Relaxed structures: InGa5Te3Se3

Sheets with different numbers of layers were taken from layered InGa5Te3Se3, stacked as in the bulk. Each sheet stands free in vacuum, and its atoms and in-plane lattice relaxed.

InGa5Te3Se3 (Cm), relaxed in rVV10 (our DFT code):
{"group": "Cm", "cell": {"a": 17.015, "b": 4.07, "c": 10.362, "beta": 101.18}, "sites": [["Ga", "2a", 0.0767, 0.5, 0.0932], ["Ga", "2a", 0.1329, 0, 0.4159], ["Ga", "2a", 0.2452, 0, 0.2968], ["Ga", "2a", 0.2511, 0.5, 0.7012], ["Ga", "2a", 0.3637, 0.5, 0.5814], ["In", "2a", 0.4412, 0, 0.915], ["Se", "2a", 0.0468, 0.5, 0.3252], ["Se", "2a", 0.1645, 0, 0.0645], ["Se", "2a", 0.4533, 0, 0.6561], ["Te", "2a", 0.1444, 0, 0.6792], ["Te", "2a", 0.3291, 0.5, 0.9547], ["Te", "2a", 0.351, 0.5, 0.3169]]}

InGa5Te3Se3 (Cm), relaxed in LDA (SIESTA):
{"group": "Cm", "cell": {"a": 16.641, "b": 3.971, "c": 10.12, "beta": 101.42}, "sites": [["Ga", "2a", 0.0764, 0.5, 0.0928], ["Ga", "2a", 0.1344, 0, 0.417], ["Ga", "2a", 0.2462, 0, 0.2984], ["Ga", "2a", 0.2503, 0.5, 0.6995], ["Ga", "2a", 0.3624, 0.5, 0.5805], ["In", "2a", 0.441, 0, 0.9153], ["Se", "2a", 0.0472, 0.5, 0.326], ["Se", "2a", 0.165, 0, 0.0642], ["Se", "2a", 0.4531, 0, 0.656], ["Te", "2a", 0.1433, 0, 0.6799], ["Te", "2a", 0.3285, 0.5, 0.9542], ["Te", "2a", 0.3523, 0.5, 0.3161]]}

A sheet of InGa5Te3Se3 (Cm), 1 layer, relaxed in HSE06+D3 (VASP):
12
Lattice="11.8635 -0.0074 0 -0.6588 3.9058 0 0 0 18.5601" pbc="T T F"
Te 5.035 2.858 6.503
Se 1.904 0.321 7.361
Se 8.697 1.467 7.536
Ga 4.286 0.723 7.859
Ga 7.024 3.193 8.24
Ga 1.004 2.178 8.796
In 10.403 1.755 9.562
Ga 4.136 0.698 10.281
Ga 6.879 3.169 10.685
Se 2.394 2.412 10.845
Te 9.387 3.592 11.438
Te 6.079 1.025 12.027

A sheet of InGa5Te3Se3 (Cm), 1 layer, relaxed in rVV10 (our DFT code):
12
Lattice="12.0594 -0.0187 0 -0.6734 3.9921 0 0 0 18.5601" pbc="T T F"
Te 5.102 2.913 6.473
Se 1.916 0.323 7.305
Se 8.845 1.492 7.497
Ga 4.335 0.731 7.843
Ga 7.142 3.257 8.227
Ga 1.011 2.223 8.78
In 10.582 1.785 9.573
Ga 4.195 0.708 10.298
Ga 7.014 3.236 10.704
Se 2.418 2.461 10.882
Te 9.563 3.666 11.491
Te 6.192 1.044 12.06

A sheet of InGa5Te3Se3 (Cm), 1 layer, relaxed in r2SCAN+D3(BJ) (our DFT code):
12
Lattice="11.8311 -0.0157 0 -0.6597 3.9112 0 0 0 18.5601" pbc="T T F"
Te 5.011 2.856 6.516
Se 1.893 0.319 7.361
Se 8.662 1.461 7.541
Ga 4.269 0.72 7.867
Ga 6.997 3.191 8.251
Ga 1 2.18 8.793
In 10.381 1.751 9.561
Ga 4.127 0.696 10.271
Ga 6.865 3.169 10.678
Se 2.389 2.414 10.836
Te 9.367 3.591 11.442
Te 6.067 1.023 12.016

A sheet of InGa5Te3Se3 (Cm), 1 layer, relaxed in LDA (SIESTA):
12
Lattice="11.7619 -0.0187 0 -0.6569 3.8944 0 0 0 18.5601" pbc="T T F"
Te 4.976 2.842 6.511
Se 1.874 0.316 7.353
Se 8.612 1.453 7.529
Ga 4.25 0.717 7.88
Ga 6.939 3.173 8.257
Ga 0.986 2.169 8.803
In 10.319 1.74 9.55
Ga 4.116 0.694 10.272
Ga 6.824 3.154 10.67
Se 2.371 2.403 10.858
Te 9.32 3.575 11.426
Te 6.043 1.019 12.024

A sheet of InGa5Te3Se3 (Cm), 2 layers, relaxed in HSE06+D3 (VASP):
24
Lattice="11.8809 -0.0052 0 -0.659 3.9072 0 0 0 25.7283" pbc="T T F"
Te 5.032 2.858 6.318
Se 1.91 0.322 7.188
Se 8.701 1.468 7.337
Ga 4.293 0.724 7.682
Ga 7.028 3.195 8.045
Ga 1.009 2.179 8.619
In 10.416 1.757 9.352
Ga 4.151 0.7 10.106
Ga 6.874 3.169 10.488
Se 2.406 2.415 10.664
Te 9.385 3.592 11.216
Te 6.098 1.029 11.843
Te 0.999 0.169 13.862
Se 9.073 1.53 14.725
Se 3.985 2.681 14.904
Ga 11.463 1.933 15.207
Ga 2.97 0.501 15.606
Ga 8.171 3.387 16.158
In 5.704 2.971 16.916
Ga 11.309 1.908 17.63
Ga 2.835 0.478 18.047
Se 9.568 3.623 18.198
Te 5.348 0.902 18.791
Te 1.369 2.24 19.383

A sheet of InGa5Te3Se3 (Cm), 2 layers, relaxed in rVV10 (our DFT code):
24
Lattice="12.1319 -0.0143 0 -0.6759 4.0072 0 0 0 25.7283" pbc="T T F"
Te 5.099 2.921 6.46
Se 1.936 0.327 7.311
Se 8.865 1.495 7.432
Ga 4.356 0.735 7.845
Ga 7.168 3.27 8.178
Ga 1.022 2.233 8.775
In 10.633 1.794 9.477
Ga 4.229 0.713 10.306
Ga 7.026 3.246 10.656
Se 2.443 2.473 10.883
Te 9.592 3.679 11.376
Te 6.252 1.055 12.044
Te 1.016 0.171 13.68
Se 9.245 1.559 14.527
Se 4.076 2.748 14.699
Ga 11.687 1.971 15.034
Ga 3.048 0.514 15.431
Ga 8.343 3.468 16.001
In 5.839 3.045 16.763
Ga 11.54 1.947 17.492
Ga 2.93 0.494 17.905
Se 9.767 3.708 18.088
Te 5.488 0.926 18.676
Te 1.421 2.3 19.246

A sheet of InGa5Te3Se3 (Cm), 2 layers, relaxed in r2SCAN+D3(BJ) (our DFT code):
24
Lattice="11.8647 -0.0122 0 -0.6604 3.9155 0 0 0 25.7283" pbc="T T F"
Te 4.993 2.856 6.413
Se 1.89 0.319 7.272
Se 8.658 1.46 7.411
Ga 4.267 0.72 7.776
Ga 6.996 3.193 8.129
Ga 0.993 2.181 8.698
In 10.392 1.753 9.416
Ga 4.132 0.697 10.183
Ga 6.85 3.169 10.555
Se 2.391 2.417 10.741
Te 9.357 3.592 11.283
Te 6.084 1.026 11.911
Te 1.009 0.17 13.802
Se 9.07 1.53 14.649
Se 3.978 2.684 14.83
Ga 11.456 1.932 15.137
Ga 2.977 0.502 15.543
Ga 8.175 3.392 16.078
In 5.719 2.978 16.831
Ga 11.311 1.908 17.542
Ga 2.856 0.482 17.966
Se 9.573 3.628 18.113
Te 5.364 0.905 18.712
Te 1.387 2.247 19.292

A sheet of InGa5Te3Se3 (Cm), 2 layers, relaxed in LDA (SIESTA):
24
Lattice="11.8291 -0.0163 0 -0.6598 3.9117 0 0 0 25.7283" pbc="T T F"
Te 4.962 2.848 6.58
Se 1.88 0.317 7.43
Se 8.619 1.454 7.553
Ga 4.255 0.718 7.958
Ga 6.954 3.184 8.295
Ga 0.979 2.177 8.867
In 10.354 1.746 9.548
Ga 4.135 0.698 10.355
Ga 6.82 3.162 10.707
Se 2.381 2.413 10.926
Te 9.335 3.586 11.409
Te 6.085 1.026 12.087
Te 1.001 0.169 13.631
Se 9.028 1.523 14.489
Se 3.974 2.682 14.658
Ga 11.427 1.927 14.983
Ga 2.957 0.499 15.382
Ga 8.145 3.385 15.942
In 5.704 2.974 16.672
Ga 11.29 1.904 17.378
Ga 2.852 0.481 17.792
Se 9.553 3.623 17.977
Te 5.355 0.903 18.538
Te 1.399 2.248 19.127
